Relaxed structures: CsSnI3

In CsSnI3, a fraction x of the I atoms was replaced by Br. Every composition used one cell of 5 atoms with 3 of these sites, and the atoms and the lattice relaxed.

CsSnI3 (Pm-3m), unstable to distortion according to a learned potential, relaxed in rSCAN (VASP):
{"group": "Pm-3m", "cell": {"a": 6.253}, "sites": [["Cs", "1b", 0.5, 0.5, 0.5], ["I", "3d", 0, 0, 0.5], ["Sn", "1a", 0, 0, 0]]}

CsSnI2Br (P4/mmm), unstable to distortion according to a learned potential, relaxed in rSCAN (VASP):
{"group": "P4/mmm", "cell": {"a": 6.273, "c": 5.821}, "sites": [["Br", "1b", 0, 0, 0.5], ["Cs", "1d", 0.5, 0.5, 0.5], ["I", "2f", 0, 0.5, 0], ["Sn", "1a", 0, 0, 0]]}

CsSnIBr2 (P4/mmm), unstable to distortion according to a learned potential, relaxed in r2SCAN (VASP):
{"group": "P4/mmm", "cell": {"a": 5.846, "c": 6.258}, "sites": [["Br", "2f", 0, 0.5, 0], ["Cs", "1d", 0.5, 0.5, 0.5], ["I", "1b", 0, 0, 0.5], ["Sn", "1a", 0, 0, 0]]}

CsSnIBr2 (P4/mmm), unstable to distortion according to a learned potential, relaxed in PBEsol (GPAW):
{"group": "P4/mmm", "cell": {"a": 5.777, "c": 6.185}, "sites": [["Br", "2f", 0, 0.5, 0], ["Cs", "1d", 0.5, 0.5, 0.5], ["I", "1b", 0, 0, 0.5], ["Sn", "1a", 0, 0, 0]]}

CsSnIBr2 (P4/mmm), unstable to distortion according to a learned potential, relaxed in rSCAN (VASP):
{"group": "P4/mmm", "cell": {"a": 5.847, "c": 6.267}, "sites": [["Br", "2f", 0, 0.5, 0], ["Cs", "1d", 0.5, 0.5, 0.5], ["I", "1b", 0, 0, 0.5], ["Sn", "1a", 0, 0, 0]]}

CsSnBr3 (Pm-3m), unstable to distortion according to a learned potential, relaxed in rSCAN (VASP):
{"group": "Pm-3m", "cell": {"a": 5.84}, "sites": [["Br", "3d", 0, 0, 0.5], ["Cs", "1b", 0.5, 0.5, 0.5], ["Sn", "1a", 0, 0, 0]]}
